Crystal record: KNaTiWN4 (I-4)

This crystal was built from K2TiWN4 (I-4) by replacing 50% of the K by Na in an ordered pattern.

Method
Our DFT code relaxed the cell in HSE06, with our DFT code's soft PAW datasets, plane waves to 420 eV, Gaussian smearing of 0.02 eV. A copy was also relaxed with r2SCAN (our DFT code) and the machine-learned potential MACE-MPA-0.

Computing times, on virtual CPUs of a shared Intel Xeon server
Method | k-points | One run
HSE06 (our DFT code) | 6×6×6 | 2.4 min on 2 CPUs
r2SCAN (our DFT code) | 6×6×6 | 78 s on 1 CPU
mBJ (VASP) | 6×6×6 | not given
r2SCAN-L (VASP) | 6×6×6 | not given
RS-DDH+SOC (our DFT code) | 4×4×4 | 2.2 min on 4 CPUs
MACE-MPA-0 | n/a | under 1 s on 1 CPU
One run is the wall time to compute the 8-atom cell from scratch, at fixed geometry with those k-points, plus any analysis of its bands, orbitals and charges, which differs between methods. One run of RS-DDH+SOC (our DFT code) leaves out the run for its permittivity.

Spin-orbit coupling is left out of the properties listed below, though the crystal holds W.

Structure
The crystal is tetragonal (I-4). Its primitive cell in JSON:
{"lattice_angstrom": [[-2.7809, 2.7809, 4.1733], [2.7809, -2.7809, 4.1733], [2.7809, 2.7809, -4.1733]], "species": ["N", "N", "N", "N", "Na", "K", "Ti", "W"], "fractional": [[0.495, 0.8814, 0.1325], [0.1186, 0.2511, 0.6136], [0.7489, 0.3625, 0.8675], [0.6375, 0.505, 0.3864], [0.0, 0.0, 0.0], [0.25, 0.75, 0.5], [0.5, 0.5, 0.0], [0.75, 0.25, 0.5]]}

Properties
Band gap (eV): HSE06 gives 3.33, r2SCAN gives 2.60
Formation energy (eV/atom): HSE06 gives −0.795, r2SCAN gives −0.949, MACE-MPA-0 gives −0.826
Volume per atom (Å³): HSE06 gives 16.14, r2SCAN gives 16.08, MACE-MPA-0 gives 16.76
Bulk modulus (GPa): MACE-MPA-0 gives 41

In HSE06 the gap is indirect.

Stability
At 0 K, HSE06 finds no imaginary vibration at the zone centre, though MACE-MPA-0 finds a vibration that is very soft or unstable. Its HSE06 energy of mixing from K2TiWN4 and Na2TiWN4 in the I-4 structure is +23 meV/atom.